Relaxed structures: LiBiWO6

In LiBiWO6, every W atom was replaced by Mo or Te. Each began in the structure of LiBiWO6, and the atoms and the lattice relaxed within its symmetry.

LiBiWO6 (Imma), unstable to distortion according to a learned potential, relaxed in r2SCAN+rVV10:
{"group": "Imma", "cell": {"a": 7.329, "b": 7.385, "c": 10.452}, "sites": [["Bi", "4c", 0.25, 0.25, 0.25], ["Li", "4b", 0, 0, 0.5], ["O", "4e", 0, 0.25, 0.3491], ["O", "4e", 0, 0.25, 0.9568], ["O", "16j", 0.1879, 0.0444, 0.1212], ["W", "4a", 0, 0, 0]]}

LiBiMoO6 (Imma), unstable to distortion according to a learned potential, relaxed in PBEsol:
{"group": "Imma", "cell": {"a": 7.345, "b": 7.389, "c": 10.478}, "sites": [["Bi", "4c", 0.25, 0.25, 0.25], ["Li", "4b", 0, 0, 0.5], ["Mo", "4a", 0, 0, 0], ["O", "4e", 0, 0.25, 0.3519], ["O", "4e", 0, 0.25, 0.9593], ["O", "16j", 0.1871, 0.0433, 0.1208]]}

LiBiMoO6 (Imma), unstable to distortion according to a learned potential, relaxed in r2SCAN+rVV10:
{"group": "Imma", "cell": {"a": 7.33, "b": 7.374, "c": 10.442}, "sites": [["Bi", "4c", 0.25, 0.25, 0.25], ["Li", "4b", 0, 0, 0.5], ["Mo", "4a", 0, 0, 0], ["O", "4e", 0, 0.25, 0.3499], ["O", "4e", 0, 0.25, 0.9579], ["O", "16j", 0.1872, 0.0441, 0.1212]]}

LiBiTeO6 (Imma), unstable to distortion according to a learned potential, relaxed in PBEsol:
{"group": "Imma", "cell": {"a": 7.273, "b": 7.373, "c": 10.408}, "sites": [["Bi", "4c", 0.25, 0.25, 0.25], ["Li", "4b", 0, 0, 0.5], ["O", "4e", 0, 0.25, 0.3509], ["O", "4e", 0, 0.25, 0.9424], ["O", "16j", 0.1967, 0.037, 0.1207], ["Te", "4a", 0, 0, 0]]}

LiBiTeO6 (Imma), unstable to distortion according to a learned potential, relaxed in r2SCAN+rVV10:
{"group": "Imma", "cell": {"a": 7.256, "b": 7.327, "c": 10.352}, "sites": [["Bi", "4c", 0.25, 0.25, 0.25], ["Li", "4b", 0, 0, 0.5], ["O", "4e", 0, 0.25, 0.3498], ["O", "4e", 0, 0.25, 0.9446], ["O", "16j", 0.1945, 0.0379, 0.121], ["Te", "4a", 0, 0, 0]]}
